Relaxed structures: MoP

Biaxial strain was applied to MoP in the (0001) plane. Positive strain is tensile. The atoms and the rest of the lattice relaxed, so that the only stress is the imposed one.

MoP (P-6m2), relaxed in optB88-vdW (VASP):
{"group": "P-6m2", "cell": {"a": 3.255, "c": 3.205}, "sites": [["Mo", "1e", "2/3", "1/3", 0], ["P", "1b", 0, 0, 0.5]]}

MoP (P-6m2), +0.5% biaxial strain in the (0001) plane, relaxed in r2SCAN (our DFT code):
{"group": "P-6m2", "cell": {"a": 3.252, "c": 3.171}, "sites": [["Mo", "1e", "2/3", "1/3", 0], ["P", "1b", 0, 0, 0.5]]}

MoP (P-6m2), +0.5% biaxial strain in the (0001) plane, relaxed in PBEsol (our DFT code):
{"group": "P-6m2", "cell": {"a": 3.224, "c": 3.161}, "sites": [["Mo", "1e", "2/3", "1/3", 0], ["P", "1b", 0, 0, 0.5]]}

MoP (P-6m2), +0.5% biaxial strain in the (0001) plane, relaxed in optB88-vdW (VASP):
{"group": "P-6m2", "cell": {"a": 3.272, "c": 3.195}, "sites": [["Mo", "1e", "2/3", "1/3", 0], ["P", "1b", 0, 0, 0.5]]}

MoP (P-6m2), +0.5% biaxial strain in the (0001) plane, relaxed in OFR2 (VASP):
{"group": "P-6m2", "cell": {"a": 3.243, "c": 3.168}, "sites": [["Mo", "1e", "2/3", "1/3", 0], ["P", "1b", 0, 0, 0.5]]}

MoP (P-6m2), +0.5% biaxial strain in the (0001) plane, relaxed in MS2 (GPAW):
{"group": "P-6m2", "cell": {"a": 3.241, "c": 3.182}, "sites": [["Mo", "1e", "2/3", "1/3", 0], ["P", "1b", 0, 0, 0.5]]}

MoP (P-6m2), +0.5% biaxial strain in the (0001) plane, relaxed in HSE06 (our DFT code):
{"group": "P-6m2", "cell": {"a": 3.217, "c": 3.164}, "sites": [["Mo", "1e", "2/3", "1/3", 0], ["P", "1b", 0, 0, 0.5]]}

MoP (P-6m2), +0.5% biaxial strain in the (0001) plane, relaxed in WC (SIESTA):
{"group": "P-6m2", "cell": {"a": 3.237, "c": 3.173}, "sites": [["Mo", "1e", "2/3", "1/3", 0], ["P", "1b", 0, 0, 0.5]]}

MoP (P-6m2), +1% biaxial strain in the (0001) plane, relaxed in r2SCAN (our DFT code):
{"group": "P-6m2", "cell": {"a": 3.268, "c": 3.162}, "sites": [["Mo", "1e", "2/3", "1/3", 0], ["P", "1b", 0, 0, 0.5]]}

MoP (P-6m2), +1% biaxial strain in the (0001) plane, relaxed in PBEsol (our DFT code):
{"group": "P-6m2", "cell": {"a": 3.24, "c": 3.152}, "sites": [["Mo", "1e", "2/3", "1/3", 0], ["P", "1b", 0, 0, 0.5]]}

MoP (P-6m2), +1% biaxial strain in the (0001) plane, relaxed in optB88-vdW (VASP):
{"group": "P-6m2", "cell": {"a": 3.288, "c": 3.186}, "sites": [["Mo", "1e", "2/3", "1/3", 0], ["P", "1b", 0, 0, 0.5]]}

MoP (P-6m2), +1% biaxial strain in the (0001) plane, relaxed in OFR2 (VASP):
{"group": "P-6m2", "cell": {"a": 3.259, "c": 3.159}, "sites": [["Mo", "1e", "2/3", "1/3", 0], ["P", "1b", 0, 0, 0.5]]}

MoP (P-6m2), +1% biaxial strain in the (0001) plane, relaxed in MS2 (GPAW):
{"group": "P-6m2", "cell": {"a": 3.257, "c": 3.173}, "sites": [["Mo", "1e", "2/3", "1/3", 0], ["P", "1b", 0, 0, 0.5]]}

MoP (P-6m2), +1% biaxial strain in the (0001) plane, relaxed in HSE06 (our DFT code):
{"group": "P-6m2", "cell": {"a": 3.233, "c": 3.156}, "sites": [["Mo", "1e", "2/3", "1/3", 0], ["P", "1b", 0, 0, 0.5]]}

MoP (P-6m2), +1% biaxial strain in the (0001) plane, relaxed in WC (SIESTA):
{"group": "P-6m2", "cell": {"a": 3.253, "c": 3.163}, "sites": [["Mo", "1e", "2/3", "1/3", 0], ["P", "1b", 0, 0, 0.5]]}

MoP (P-6m2), +1.5% biaxial strain in the (0001) plane, relaxed in r2SCAN (our DFT code):
{"group": "P-6m2", "cell": {"a": 3.284, "c": 3.153}, "sites": [["Mo", "1e", "2/3", "1/3", 0], ["P", "1b", 0, 0, 0.5]]}

MoP (P-6m2), +1.5% biaxial strain in the (0001) plane, relaxed in PBEsol (our DFT code):
{"group": "P-6m2", "cell": {"a": 3.256, "c": 3.142}, "sites": [["Mo", "1e", "2/3", "1/3", 0], ["P", "1b", 0, 0, 0.5]]}

MoP (P-6m2), +1.5% biaxial strain in the (0001) plane, relaxed in optB88-vdW (VASP):
{"group": "P-6m2", "cell": {"a": 3.304, "c": 3.177}, "sites": [["Mo", "1e", "2/3", "1/3", 0], ["P", "1b", 0, 0, 0.5]]}

MoP (P-6m2), +1.5% biaxial strain in the (0001) plane, relaxed in OFR2 (VASP):
{"group": "P-6m2", "cell": {"a": 3.275, "c": 3.149}, "sites": [["Mo", "1e", "2/3", "1/3", 0], ["P", "1b", 0, 0, 0.5]]}

MoP (P-6m2), +1.5% biaxial strain in the (0001) plane, relaxed in MS2 (GPAW):
{"group": "P-6m2", "cell": {"a": 3.273, "c": 3.163}, "sites": [["Mo", "1e", "2/3", "1/3", 0], ["P", "1b", 0, 0, 0.5]]}

MoP (P-6m2), +1.5% biaxial strain in the (0001) plane, relaxed in HSE06 (our DFT code):
{"group": "P-6m2", "cell": {"a": 3.249, "c": 3.147}, "sites": [["Mo", "1e", "2/3", "1/3", 0], ["P", "1b", 0, 0, 0.5]]}

MoP (P-6m2), +1.5% biaxial strain in the (0001) plane, relaxed in WC (SIESTA):
{"group": "P-6m2", "cell": {"a": 3.27, "c": 3.153}, "sites": [["Mo", "1e", "2/3", "1/3", 0], ["P", "1b", 0, 0, 0.5]]}

MoP (P-6m2), +1.5% biaxial strain in the (0001) plane, other dimensions held, relaxed in r2SCAN (our DFT code):
{"group": "P-6m2", "cell": {"a": 3.284, "c": 3.18}, "sites": [["Mo", "1e", "2/3", "1/3", 0], ["P", "1b", 0, 0, 0.5]]}

MoP (P-6m2), +1.5% biaxial strain in the (0001) plane, other dimensions held, relaxed in PBEsol (our DFT code):
{"group": "P-6m2", "cell": {"a": 3.256, "c": 3.171}, "sites": [["Mo", "1e", "2/3", "1/3", 0], ["P", "1b", 0, 0, 0.5]]}

MoP (P-6m2), +1.5% biaxial strain in the (0001) plane, other dimensions held, relaxed in optB88-vdW (VASP):
{"group": "P-6m2", "cell": {"a": 3.304, "c": 3.205}, "sites": [["Mo", "1e", "2/3", "1/3", 0], ["P", "1b", 0, 0, 0.5]]}

MoP (P-6m2), +1.5% biaxial strain in the (0001) plane, other dimensions held, relaxed in OFR2 (VASP):
{"group": "P-6m2", "cell": {"a": 3.275, "c": 3.178}, "sites": [["Mo", "1e", "2/3", "1/3", 0], ["P", "1b", 0, 0, 0.5]]}

MoP (P-6m2), +1.5% biaxial strain in the (0001) plane, other dimensions held, relaxed in MS2 (GPAW):
{"group": "P-6m2", "cell": {"a": 3.273, "c": 3.192}, "sites": [["Mo", "1e", "2/3", "1/3", 0], ["P", "1b", 0, 0, 0.5]]}

MoP (P-6m2), +1.5% biaxial strain in the (0001) plane, other dimensions held, relaxed in HSE06 (our DFT code):
{"group": "P-6m2", "cell": {"a": 3.249, "c": 3.173}, "sites": [["Mo", "1e", "2/3", "1/3", 0], ["P", "1b", 0, 0, 0.5]]}

MoP (P-6m2), +1.5% biaxial strain in the (0001) plane, other dimensions held, relaxed in WC (SIESTA):
{"group": "P-6m2", "cell": {"a": 3.27, "c": 3.183}, "sites": [["Mo", "1e", "2/3", "1/3", 0], ["P", "1b", 0, 0, 0.5]]}
